Computed properties of Ni8Zr5Ti3 (I4/mmm)

Ni8Zr5Ti3 was built from NiTi (I4/mmm) by replacing 62.5% of the Ti by Zr in an ordered pattern.

Method
The geometry is from r2SCAN (VASP, 450 eV cutoff) under symmetry constraints. Single-point runs followed with BEEF-vdW (VASP). Values from PBEsol (Quantum ESPRESSO) and the machine-learned potential SevenNet-l3i5 follow a separate relaxation.

Computing times, on virtual CPUs of a shared Intel Xeon server
Method | k-points | One run
r2SCAN (VASP) | 7×7×7 | not given
r2SCAN (GPAW) | 7×7×7 | 42 min on 8 CPUs
PBEsol (Quantum ESPRESSO) | 7×7×7 | not given
BEEF-vdW (VASP) | 7×7×7 | not given
SevenNet-l3i5 | n/a | under 1 s on 1 CPU
PBEsol+DMFT (w2dynamics) | 6×6×6 | not given
One run is the wall time to compute the 16-atom cell from scratch, at fixed geometry with those k-points, plus any analysis of its bands, orbitals and charges, which differs between methods. DMFT's k-points and times are for primitive cells, which can have fewer atoms, and one run covers its bands and all the iterations of its loop.

The properties listed below are for a state with no moment on Ni. BEEF-vdW is a GGA with nonlocal correlation for dispersion forces, fitted with surface chemistry in mind. The density of states is a broadened average over interpolated bands, and can be 20% or more from the value at the Fermi level itself.

Properties
Method | Formation energy (eV/atom) | Volume per atom (Å³) | Bulk modulus (GPa) | Density of states within 0.4 eV of E_F (states/eV per atom)
r2SCAN | −0.323 | 15.19 | n/a | 1.06
PBEsol | −0.342 | 14.85 | n/a | 1.13
SevenNet-l3i5 | −0.348 | 15.62 | 132 | n/a
BEEF-vdW | n/a | n/a | n/a | 1.17

It has no band gap in r2SCAN, and the states at the Fermi level are mainly Ni d, Ti d and Zr d. Dynamical mean-field theory (PBEsol+DMFT in w2dynamics; U = 8.5 eV and J = 0.93 eV on Ni d; U = 3.7 eV and J = 0.57 eV on Ti d) describes the paramagnet at 600 K. Such results depend on U and J. The paramagnet is a Fermi liquid. It has a mass enhancement of 1.4 and unscreened d moments of up to 0.9 μB.

Stability
At 0 K, SevenNet-l3i5 finds it unstable, with imaginary vibration at the zone centre (down to 58i cm⁻¹). Its r2SCAN energy of mixing from NiTi and NiZr in the I4/mmm structure is +25 meV/atom.

Structure
data_Ni8Zr5Ti3
_symmetry_space_group_name_H-M 'I4/mmm'
_symmetry_Int_Tables_number 139
_cell_length_a 6.309
_cell_length_b 6.309
_cell_length_c 12.213
_cell_angle_alpha 90
_cell_angle_beta 90
_cell_angle_gamma 90
loop_
_atom_site_label
_atom_site_fract_x
_atom_site_fract_y
_atom_site_fract_z
Ti1 0 0 0
Zr1 0 0 0.5
Zr2 0 0.5 0
Ti2 0 0.5 0.25
Zr3 0 0 0.2183
Ni1 0.2778 0.2778 0.1373